Relaxed structures: NaOH

One point defect at a time was put into NaOH: H vacancy; O vacancy; H interstitial. The perfect cell has 24 atoms. Its lattice was held, and the atoms relaxed.

A neutral H vacancy in NaOH (Pbcm), 24-atom cell, spin-polarized, relaxed in PBEsol (VASP):
23
Lattice="0 -6.1651 0 0 3.0825 -5.9826 6.1899 3.0825 0" pbc="T T T"
H 4.642 4.93 -5.931
H 4.642 1.59 -5.736
O 1.517 -0.882 -5.587
O 1.578 2.201 -5.587
Na 0.12 -2.565 -4.512
Na 2.974 0.518 -4.512
Na 3.161 3.621 -4.453
Na 6.124 3.621 -4.453
O 4.642 2.034 -3.486
O 4.642 -0.696 -3.365
H 1.577 -1.34 -3.049
H 4.642 1.17 -2.997
H 1.518 1.743 -3.049
O 1.583 -2.202 -2.578
O 1.512 0.88 -2.578
Na 3.114 -3.591 -1.528
Na 3.149 -0.508 -1.472
Na 6.136 -0.508 -1.472
Na 6.171 2.575 -1.528
O 4.642 -2.222 -0.412
O 4.642 0.95 -0.354
H 1.564 -4.794 -0.129
H 1.531 -1.711 -0.129

A neutral O vacancy in NaOH (Pbcm), 24-atom cell, relaxed in PBEsol (VASP):
23
Lattice="0 -6.1651 0 0 3.0825 -5.9826 6.1899 3.0825 0" pbc="T T T"
H 4.642 4.926 -5.923
O 1.534 -0.936 -5.565
H 4.642 1.545 -5.644
O 1.561 2.147 -5.565
Na 0.114 -2.599 -4.507
Na 2.981 0.483 -4.507
Na 3.139 3.55 -4.442
Na 6.146 3.55 -4.442
O 4.642 2.082 -3.456
H 4.642 -0.714 -3.334
H 4.642 1.155 -3.114
H 1.559 -1.389 -3.007
H 1.536 1.694 -3.007
O 1.565 -2.26 -2.552
O 1.53 0.823 -2.552
Na 3.147 -3.62 -1.527
Na 6.138 2.545 -1.527
Na 3.152 -0.554 -1.412
Na 6.133 -0.554 -1.412
O 4.642 -2.244 -0.346
O 4.642 0.924 -0.297
H 1.585 -4.835 -0.126
H 1.51 -1.753 -0.126

A neutral H interstitial in NaOH (Pbcm), 24-atom cell, relaxed in PBEsol (VASP):
25
Lattice="0 -6.1651 0 0 3.0825 -5.9826 6.1899 3.0825 0" pbc="T T T"
H 1.465 -1.683 -5.976
H 1.629 1.402 -5.979
O 1.563 -0.808 -5.531
O 1.531 2.275 -5.532
Na 0.116 0.597 -4.514
Na 2.978 3.678 -4.511
Na 3.189 0.478 -4.39
Na 6.093 0.478 -4.391
O 4.644 -1.305 -3.353
O 4.642 2.067 -3.277
H 1.495 -1.285 -3.194
H 1.6 1.798 -3.194
H 4.642 3.076 -3.207
O 1.501 -2.084 -2.619
O 1.596 0.999 -2.619
H 4.643 -1.566 -2.388
H 4.643 1.632 -2.255
Na 0.096 -3.515 -1.514
Na 3.001 -0.433 -1.514
Na 2.888 -3.449 -1.429
Na 0.205 -0.364 -1.432
O 4.644 1.07 -0.985
O 4.642 -2.152 -0.574
H 4.644 1.764 -0.275
H 4.643 -1.319 -0.031
